Relaxed structures: Ba3IrO6

The outermost plane of O on both faces of a (010) film of Ba3IrO6 was replaced by S or Se. The film has 40 atoms in its cell. They relaxed, at the in-plane lattice that an earlier step gave it.

A (010) film of Ba3IrO6, about 12 Å thick (on the ordered crystal's own axes), spin-polarized, not the ground state, relaxed in PBEsol:
40
Lattice="8.7068 -0.0003 0 -0.4429 6.2644 0 0 0 24.7501" pbc="T T F"
O 8.283 1.692 6.792
O -0.019 4.572 6.792
Ba 4.132 3.132 7.618
Ir -0.221 3.132 7.934
O 1.708 2.792 8.047
O 6.555 3.472 8.047
Ba 1.827 0.087 8.113
Ba 6.437 6.178 8.113
O 4.731 1.303 9.161
O 3.533 4.961 9.161
O 8.337 1.745 9.42
O -0.073 4.519 9.42
Ir 4.353 0 10.593
O 2.481 0.565 10.61
O 5.783 5.699 10.61
Ba 6.45 3.001 10.68
Ba 1.814 3.263 10.68
Ba 0 0 11.239
O 4.771 1.299 11.938
O 3.493 4.965 11.938
O 8.068 1.832 12.812
O 0.196 4.432 12.812
Ba 4.132 3.132 13.511
Ba 6.388 0.13 14.07
O 1.651 2.567 14.14
O 6.613 3.697 14.14
Ba 1.875 6.134 14.07
Ir -0.221 3.132 14.157
O 4.501 1.386 15.33
O 3.762 4.878 15.33
O 8.108 1.829 15.589
O 0.156 4.435 15.589
Ba 2.305 3.045 16.637
Ba 5.959 3.219 16.637
O 2.424 0.34 16.703
O 5.84 5.924 16.703
Ir 4.353 0 16.816
Ba 0 0 17.132
O 4.556 1.44 17.958
O 3.708 4.824 17.958

A (010) film of Ba3IrO6, about 12 Å thick (on the ordered crystal's own axes), spin-polarized, not the ground state, relaxed in r2SCAN:
40
Lattice="8.7068 -0.0003 0 -0.4429 6.2644 0 0 0 24.7501" pbc="T T F"
O 8.317 1.697 6.693
O -0.053 4.567 6.693
Ba 4.132 3.132 7.492
Ir -0.221 3.132 7.854
Ba 1.822 0.086 8.017
O 1.715 2.825 7.979
O 6.549 3.439 7.979
Ba 6.442 6.178 8.017
O 4.691 1.309 9.116
O 3.573 4.955 9.116
O 8.35 1.732 9.349
O -0.086 4.532 9.349
Ir 4.353 0 10.553
O 2.482 0.53 10.563
Ba 6.427 3.008 10.613
Ba 1.837 3.256 10.613
O 5.781 5.734 10.563
Ba 0 0 11.213
O 4.743 1.305 11.894
O 3.521 4.96 11.894
O 8.095 1.827 12.856
O 0.168 4.437 12.856
Ba 4.132 3.132 13.537
Ba 6.412 0.124 14.137
Ba 1.852 6.141 14.137
O 1.649 2.602 14.188
Ir -0.221 3.132 14.197
O 6.614 3.662 14.188
O 4.489 1.4 15.401
O 3.775 4.865 15.401
O 8.148 1.823 15.634
O 0.116 4.441 15.634
Ba 2.31 3.046 16.733
Ba 5.954 3.218 16.733
O 2.417 0.307 16.771
O 5.847 5.957 16.771
Ir 4.353 0 16.896
Ba 0 0 17.258
O 4.522 1.435 18.057
O 3.742 4.829 18.057

A (010) film of Ba3IrO6, about 12 Å thick (on the ordered crystal's own axes), with S for the outermost O, spin-polarized, relaxed in PBEsol:
40
Lattice="8.7068 -0.0003 0 -0.4429 6.2644 0 0 0 24.1696" pbc="T T F"
S 8.274 2.116 5.557
S -0.01 4.149 5.557
Ba 4.132 3.132 7.262
O 1.699 2.703 7.738
Ir -0.221 3.132 7.665
O 6.565 3.561 7.738
Ba 1.932 0.059 7.912
Ba 6.332 6.205 7.912
O 4.708 1.313 8.841
O 3.556 4.951 8.841
O 8.306 1.719 9.125
O -0.042 4.545 9.125
Ir 4.353 0 10.306
O 2.466 0.561 10.324
O 5.798 5.703 10.324
Ba 6.442 3.017 10.384
Ba 1.822 3.247 10.384
Ba 0 0 10.957
O 4.763 1.305 11.644
O 3.501 4.959 11.644
O 8.076 1.827 12.526
O 0.188 4.437 12.526
Ba 4.132 3.132 13.212
Ba 6.397 0.115 13.785
O 1.666 2.571 13.845
O 6.598 3.693 13.845
Ba 1.867 6.15 13.785
Ir -0.221 3.132 13.864
O 4.532 1.413 15.044
O 3.731 4.851 15.044
O 8.131 1.819 15.328
O 0.133 4.445 15.328
Ba 2.2 3.073 16.258
Ba 6.064 3.191 16.258
O 2.433 0.429 16.431
O 5.831 5.835 16.431
Ir 4.353 0 16.504
Ba 0 0 16.908
S 4.565 1.016 18.613
S 3.699 5.248 18.613

A (010) film of Ba3IrO6, about 12 Å thick (on the ordered crystal's own axes), with S for the outermost O, spin-polarized, relaxed in r2SCAN:
40
Lattice="8.7068 -0.0003 0 -0.4429 6.2644 0 0 0 24.1696" pbc="T T F"
S 8.282 2.114 5.457
S -0.018 4.15 5.457
Ba 4.132 3.132 7.099
O 1.712 2.706 7.648
Ir -0.221 3.132 7.582
O 6.551 3.558 7.648
Ba 1.925 0.052 7.804
Ba 6.339 6.212 7.804
O 4.67 1.319 8.773
O 3.594 4.945 8.773
O 8.315 1.719 9.058
O -0.051 4.545 9.058
Ir 4.353 0 10.248
O 2.464 0.511 10.256
Ba 6.397 3.034 10.286
Ba 1.867 3.23 10.286
O 5.8 5.753 10.256
Ba 0 0 10.933
O 4.716 1.321 11.574
O 3.548 4.943 11.574
O 8.123 1.811 12.596
O 0.141 4.453 12.596
Ba 4.132 3.132 13.237
Ba 6.442 0.098 13.883
O 1.668 2.621 13.914
Ir -0.221 3.132 13.922
O 6.596 3.643 13.914
Ba 1.822 6.166 13.883
O 4.524 1.413 15.111
O 3.74 4.851 15.111
O 8.168 1.813 15.396
O 0.095 4.451 15.396
Ba 2.207 3.08 16.365
Ba 6.057 3.184 16.365
O 2.419 0.426 16.522
O 5.844 5.838 16.522
Ir 4.353 0 16.587
Ba 0 0 17.07
S 4.557 1.018 18.712
S 3.707 5.247 18.712

A (010) film of Ba3IrO6, about 12 Å thick (on the ordered crystal's own axes), with Se for the outermost O, spin-polarized, relaxed in PBEsol:
40
Lattice="8.7068 -0.0003 0 -0.4429 6.2644 0 0 0 24.1696" pbc="T T F"
Se 8.261 1.962 5.471
Se 0.003 4.302 5.471
Ba 4.132 3.132 7.256
O 1.693 2.724 7.739
Ir -0.221 3.132 7.669
O 6.571 3.54 7.739
Ba 1.941 0.07 7.915
Ba 6.322 6.195 7.915
O 4.697 1.316 8.848
O 3.567 4.948 8.848
O 8.309 1.718 9.119
O -0.045 4.547 9.119
Ir 4.353 0 10.312
O 2.464 0.558 10.336
O 5.799 5.706 10.336
Ba 6.439 3.012 10.395
Ba 1.825 3.252 10.395
Ba 0 0 10.952
O 4.761 1.306 11.651
O 3.503 4.958 11.651
O 8.078 1.825 12.518
O 0.186 4.439 12.518
Ba 4.132 3.132 13.217
Ba 6.4 0.119 13.775
O 1.668 2.574 13.833
O 6.596 3.69 13.833
Ba 1.864 6.145 13.775
Ir -0.221 3.132 13.858
O 4.529 1.414 15.051
O 3.734 4.85 15.051
O 8.142 1.816 15.322
O 0.122 4.448 15.322
Ba 2.19 3.062 16.254
Ba 6.073 3.202 16.254
O 2.439 0.408 16.43
O 5.825 5.856 16.43
Ir 4.353 0 16.501
Ba 0 0 16.914
Se 4.578 1.17 18.699
Se 3.686 5.094 18.699

A (010) film of Ba3IrO6, about 12 Å thick (on the ordered crystal's own axes), with Se for the outermost O, spin-polarized, relaxed in r2SCAN:
40
Lattice="8.7068 -0.0003 0 -0.4429 6.2644 0 0 0 24.1696" pbc="T T F"
Se 8.271 1.965 5.36
Se -0.007 4.299 5.36
Ba 4.132 3.132 7.103
O 1.703 2.728 7.649
Ir -0.221 3.132 7.585
O 6.561 3.536 7.649
Ba 1.942 0.065 7.821
Ba 6.322 6.199 7.821
O 4.662 1.323 8.788
O 3.602 4.941 8.788
O 8.319 1.721 9.05
O -0.055 4.543 9.05
Ir 4.353 0 10.263
O 2.461 0.515 10.279
Ba 6.399 3.028 10.309
Ba 1.865 3.237 10.309
O 5.803 5.749 10.279
Ba 0 0 10.927
O 4.719 1.32 11.591
O 3.544 4.944 11.591
O 8.119 1.811 12.578
O 0.145 4.453 12.578
Ba 4.132 3.132 13.242
Ba 6.44 0.104 13.861
O 1.671 2.617 13.89
Ir -0.221 3.132 13.907
O 6.593 3.647 13.89
Ba 1.824 6.16 13.861
O 4.52 1.411 15.119
O 3.744 4.853 15.119
O 8.177 1.808 15.382
O 0.087 4.456 15.382
Ba 2.19 3.067 16.349
Ba 6.073 3.197 16.349
O 2.429 0.404 16.521
O 5.835 5.86 16.521
Ir 4.353 0 16.584
Ba 0 0 17.066
Se 4.567 1.166 18.81
Se 3.696 5.098 18.81
